Computed properties of Sc3HF2Br3I3 (Cm)

This crystal was modelled from YHBrI (R3m) by replacing Y by Sc, then replacing 66.7% of the H by F in an ordered pattern.

We optimised the atoms and lattice with plane-wave r2SCAN+D3(BJ) in our DFT code, keeping the symmetry. For comparison we relaxed it with the hybrid HSE06+D3(BJ) (our DFT code), rVV10 (our DFT code) and the machine-learned potential SevenNet-l3i5+D3(BJ).

Computing times, on virtual CPUs of a shared AMD EPYC server
Method | k-points | One run
r2SCAN+D3(BJ) (our DFT code) | 5×5×4 | 2.2 min on 1 CPU
rVV10 (our DFT code) | 5×5×4 | 71 s on 1 CPU
LAK (VASP) | 5×5×4 | not given
B3LYP (our DFT code) | 3×3×2 | 1.7 min on 1 CPU
HSE06+D3(BJ) (our DFT code) | 3×3×2 | 1.8 min on 1 CPU
SevenNet-l3i5+D3(BJ) | n/a | under 1 s on 1 CPU
One run is the wall time to compute the 12-atom cell from scratch, at fixed geometry with those k-points, plus any analysis of its bands, orbitals and charges, which differs between methods. Semilocal runs correct the energies, forces and stresses of HSE06+D3(BJ) (our DFT code) for a coarse k-mesh, and a single run's time leaves them out.

Spin-orbit coupling is left out of the properties listed below, though the crystal holds I. The formation energy's elemental references include the Br2 molecule and the I2 molecule. HSE06+D3(BJ) (our DFT code): In tests on layered crystals, this functional made a layer's own lattice about 1% too small, and put the layers about 3% too close. The HSE06+D3(BJ) k-mesh is coarse, which can put its gap about 0.05 eV off.

The crystal is monoclinic, Cm (No. 8), with a = 6.557 Å, b = 11.357 Å, c = 7.629 Å, β = 106.6°. Its sites are F 4b (0.334, 1/3, 0.003); H 2a (0.330, 0, 0.990); Br 4b (0.075, 0.3411, 0.250), 2a (0.099, 0, 0.249); Sc 4b (0.171, 0.1623, 0.000), 2a (0.658, 0, 0.000); I 2a (0.912, 0, 0.714), 4b (0.401, 0.1636, 0.714).

Property | r2SCAN+D3(BJ) | HSE06+D3(BJ) | rVV10 | SevenNet-l3i5+D3(BJ)
Band gap (eV) | 2.25 | 2.96 | 1.83 | n/a
Formation energy (eV/atom) | −2.218 | −2.230 | −2.094 | −2.024
Volume per atom (Å³) | 22.68 | 21.65 | 23.04 | 22.29
Bulk modulus (GPa) | n/a | 37 | 34 | 27
Shear modulus (GPa) | n/a | 18 | 14 | 9

In r2SCAN+D3(BJ) the gap is direct in this ordered cell; the valence edge is mainly I p; the conduction edge is mainly Sc d. VdW-DF2 in the program VASP disagrees on the volume per atom, giving 24.85 Å³.

At 0 K, r2SCAN+D3(BJ) finds no imaginary vibration at the zone centre.